Orthorhombic K2CaTiO4 from first principles

This crystal was modelled from Na2MgTiO4 (Pmm2; itself made from LiMnO2 by substitution) by replacing Na by K, then replacing Mg by Ca.

How was it computed?
VASP relaxed the cell in PBEsol, with PBE PAW potentials (O, K_sv, Ca_sv, Ti_sv), a 520 eV cutoff, Gaussian smearing of 0.1 eV. A copy was also relaxed with the machine-learned potential MACE-MPA-0.

Computing times, on virtual CPUs of a shared server
Method | k-points | One run
PBEsol (VASP) | 12×8×5 | 2.1 min on 4 CPUs
MACE-MPA-0 | n/a | under 1 s on 1 CPU
One run is the wall time to compute the 8-atom cell from scratch, at fixed geometry with those k-points, plus any analysis of its bands, orbitals and charges, which differs between methods.

A machine-learned potential finds that this structure, once disturbed, distorts and gains at least 175 meV per atom.

Where are the atoms?
{"space_group": "Pmm2 (No. 25)", "abc_angstrom": [3.118, 4.477, 7.945], "angles": [90, 90, 90], "sites": [["O", "1c", 0.5, 0, 0.273], ["O", "1b", 0, 0.5, 0.1101], ["O", "1c", 0.5, 0, 0.9595], ["O", "1b", 0, 0.5, 0.6831], ["K", "1d", 0.5, 0.5, 0.3935], ["K", "1a", 0, 0, 0.5864], ["Ca", "1d", 0.5, 0.5, 0.8774], ["Ti", "1a", 0, 0, 0.1168]]}

Ca has 6 O at 2.19 to 2.42 Å; Ti has 6 O at 1.99 to 2.24 Å.

What is known of its stability?
At 0 K, MACE-MPA-0 finds it unstable, with imaginary vibration at the zone centre (down to 437i cm⁻¹).

What does the calculation predict?
Band gap (eV): PBEsol gives 0.26
Formation energy (eV/atom): PBEsol gives −2.321
Volume per atom (Å³): PBEsol gives 13.86, MACE-MPA-0 gives 14.57